Relaxed structures: InOH

In InOH, every In atom was replaced by Sc, Y, La or Au. Each began in the structure of InOH, and the atoms and the lattice relaxed within its symmetry.

ScOH (Fddd), unstable to distortion according to a learned potential, relaxed in PBE:
{"group": "Fddd", "origin": 2, "cell": {"a": 6.814, "b": 8.042, "c": 9.944}, "sites": [["H", "16d", 0, 0, 0.5], ["O", "16g", 0.125, 0.125, 0.2597], ["Sc", "16f", 0.125, 0.3272, 0.125]]}

YOH (Fddd), unstable to distortion according to a learned potential, relaxed in PBE:
{"group": "Fddd", "origin": 2, "cell": {"a": 7.278, "b": 8.738, "c": 10.74}, "sites": [["H", "16d", 0, 0, 0.5], ["O", "16g", 0.125, 0.125, 0.2579], ["Y", "16f", 0.125, 0.3263, 0.125]]}

AuOH (Fddd), unstable to distortion according to a learned potential, relaxed in PBE:
{"group": "Fddd", "origin": 2, "cell": {"a": 6.986, "b": 8.25, "c": 9.655}, "sites": [["Au", "16f", 0.125, 0.3742, 0.125], ["H", "16d", 0, 0, 0.5], ["O", "16g", 0.125, 0.125, 0.2695]]}

ScOH (Fddd), held on the lattice of InOH, relaxed in PBE:
{"group": "Fddd", "origin": 2, "cell": {"a": 7.534, "b": 7.801, "c": 10.075}, "sites": [["H", "16d", 0, 0, 0.5], ["O", "16g", 0.125, 0.125, 0.2616], ["Sc", "16f", 0.125, 0.3304, 0.125]]}
